Relaxed structures: Y2PdGe

Films of Y2PdGe with (010) faces were cut to different thicknesses. Each has the bulk's composition, and bare surfaces. Indices refer to the conventional cell of the ordered crystal (Amm2). The in-plane lattice was held at the bulk's, and all atoms relaxed.

Y2PdGe (Amm2), relaxed in PBEsol:
{"group": "Amm2", "cell": {"a": 4.249, "b": 3.879, "c": 10.732}, "sites": [["Ge", "2b", 0.5, 0, 0.559], ["Pd", "2a", 0, 0, 0.7182], ["Y", "2a", 0, 0, 0.0007], ["Y", "2b", 0.5, 0, 0.2797]]}

The (010) surface of Y2PdGe (Amm2), 3.9 Å film, relaxed in r2SCAN:
8
Lattice="10.864 0 0 0 4.2897 0 0 0 14.9374" pbc="T T F"
Y 6.143 0 6.176
Y 1.778 2.145 6.277
Ge 4.612 2.145 7.171
Pd 3.138 0 7.351
Pd 8.57 0 7.586
Ge 10.044 2.145 7.767
Y 7.21 2.145 8.66
Y 0.711 0 8.761

The (010) surface of Y2PdGe (Amm2), 3.9 Å film, relaxed in PBEsol:
8
Lattice="10.7327 0 0 0 4.2487 0 0 0 14.9374" pbc="T T F"
Y 6.102 0 6.218
Y 1.725 2.124 6.242
Ge 4.536 2.124 7.192
Pd 3.119 0 7.32
Pd 8.485 0 7.617
Ge 9.902 2.124 7.745
Y 0.736 0 8.719
Y 7.092 2.124 8.695

The (010) surface of Y2PdGe (Amm2), 5.8 Å film, relaxed in r2SCAN:
12
Lattice="10.864 0 0 0 4.2897 0 0 0 16.8747" pbc="T T F"
Pd 8.649 0 6.376
Ge 9.997 2.145 6.371
Y 5.668 0 6.606
Y 2.25 2.145 6.674
Pd 3.038 0 8.437
Y 10.724 0 8.437
Ge 4.841 2.145 8.437
Y 7.874 2.145 8.437
Y 2.25 2.145 10.201
Y 5.668 0 10.268
Pd 8.649 0 10.499
Ge 9.997 2.145 10.503

The (010) surface of Y2PdGe (Amm2), 5.8 Å film, relaxed in PBEsol:
12
Lattice="10.7327 0 0 0 4.2487 0 0 0 16.8747" pbc="T T F"
Pd 8.517 0 6.417
Ge 9.877 2.124 6.417
Y 5.607 0 6.616
Y 2.232 2.124 6.701
Pd 3.039 0 8.437
Y 10.619 0 8.437
Ge 4.771 2.124 8.437
Y 7.75 2.124 8.437
Y 2.232 2.124 10.173
Y 5.607 0 10.259
Pd 8.517 0 10.457
Ge 9.877 2.124 10.457

The (010) surface of Y2PdGe (Amm2), 7.7 Å film, relaxed in r2SCAN:
16
Lattice="10.864 0 0 0 4.2897 0 0 0 18.8121" pbc="T T F"
Y 5.802 0 6.504
Y 2.134 2.145 6.499
Ge 9.966 2.145 6.477
Pd 8.646 0 6.623
Pd 3.022 0 8.087
Ge 4.843 2.145 8.133
Y 10.78 0 8.564
Y 7.876 2.145 8.664
Y 2.444 2.145 10.148
Y 5.348 0 10.248
Pd 8.454 0 10.725
Ge 10.275 2.145 10.679
Pd 3.214 0 12.189
Y 0.37 0 12.308
Ge 4.534 2.145 12.335
Y 7.566 2.145 12.313

The (010) surface of Y2PdGe (Amm2), 7.7 Å film, relaxed in PBEsol:
16
Lattice="10.7327 0 0 0 4.2487 0 0 0 18.8121" pbc="T T F"
Y 5.74 0 6.541
Ge 9.838 2.124 6.509
Pd 8.532 0 6.632
Y 2.122 2.124 6.555
Pd 3.014 0 8.13
Ge 4.765 2.124 8.165
Y 10.664 0 8.564
Y 7.754 2.124 8.668
Y 2.387 2.124 10.144
Y 5.298 0 10.248
Ge 10.131 2.124 10.647
Pd 8.381 0 10.682
Pd 3.166 0 12.18
Y 0.374 0 12.271
Ge 4.471 2.124 12.304
Y 7.488 2.124 12.257
